Tetragonal Mg4RhNi from first principles

The starting structure is a calculated one, made by putting other elements into a structure from the Materials Project or the Crystallography Open Database and relaxing it with the learned potential PET-OMat.

The DFT code relaxed the cell in r2SCAN, with the DFT code's soft PAW datasets, plane waves to 500 eV, Gaussian smearing of 0.1 eV. A copy was also relaxed with the hybrid HSE06.

Computing times, on virtual CPUs of a shared AMD EPYC server
Method | k-points | One run
r2SCAN | 9×9×9 | 83 s on 1 CPU
r2SCAN+rVV10 | 9×9×9 | 36 s on 1 CPU
HSE06 | 7×7×7 | 64 s on 4 CPUs
HSE12s | 7×7×7 | 62 s on 4 CPUs
PBEsol+DMFT (w2dynamics) | 10×10×10 | not given
One run is the wall time to compute the 6-atom cell from scratch, at fixed geometry with those k-points, plus any analysis of its bands, orbitals and charges, which differs between methods. DMFT's k-points and times are for primitive cells, which can have fewer atoms, and one run covers its bands and all the iterations of its loop.

The properties listed below are for a state with no moment on Ni. The plasma energy is the unscreened one, from the bands' slopes on the Fermi surface, which was sampled on a fine grid of its own, and not on the k-mesh. It is not the plasmon's energy, which is shifted by transitions between bands. Among metals that have been measured, Drude fits to optical data mostly come within 10% of such values for simple and noble metals. They are up to about 40% lower for transition metals and their compounds, and lower still for strongly correlated ones. The mean over directions is a root mean square. The resistivity is only the part that phonons cause in a perfect, ordered crystal, by the Boltzmann equation with harmonic phonons and no thermal expansion. In tests, half of 74 compounds measured 1.1 to 2 times r2SCAN's value, or 1.2 to 2.1 times PBEsol's, in part from their defects. A quarter measured more, carbides often several times as much, and a few about a third less than was computed. The mean over directions is the inverse of the mean conductivity, and is near a polycrystal's value. HSE06 tends to make a metal's bands too wide and its moments too large, so a GGA is often nearer to measurement.

The crystal is tetragonal (I422). Its primitive cell in POSCAR format:
Mg4RhNi
1.0
-3.0861 3.0861 2.77
3.0861 -3.0861 2.77
3.0861 3.0861 -2.77
Mg Ni Rh
4 1 1
Direct
0.0682 0.5682 0.1364
0.5682 0.4318 0.5
0.4318 0.9318 0.8636
0.9318 0.0682 0.5
0 0 0
0.5 0.5 0

Method | Formation energy (eV/atom) | Volume per atom (Å³) | Resistivity from phonons at 300 K (mean over directions), in μΩ cm | Drude plasma energy (mean over directions), in eV
r2SCAN | −0.260 | 17.59 | 7.83 | 5.69
HSE06 | −0.347 | 17.71 | n/a | n/a

It has no band gap in r2SCAN. It has none in HSE06 or HSE12s either. Dynamical mean-field theory (PBEsol+DMFT in w2dynamics; U = 8.5 eV and J = 0.93 eV on Ni d; U = 4.5 eV and J = 0.67 eV on Rh d) describes the paramagnet at 600 K. Such results depend on U and J. The paramagnet is a Fermi liquid. It has a mass enhancement of 1.1 and no large unscreened d moment.

At 0 K, r2SCAN finds no imaginary vibration in a supercell of 48 atoms.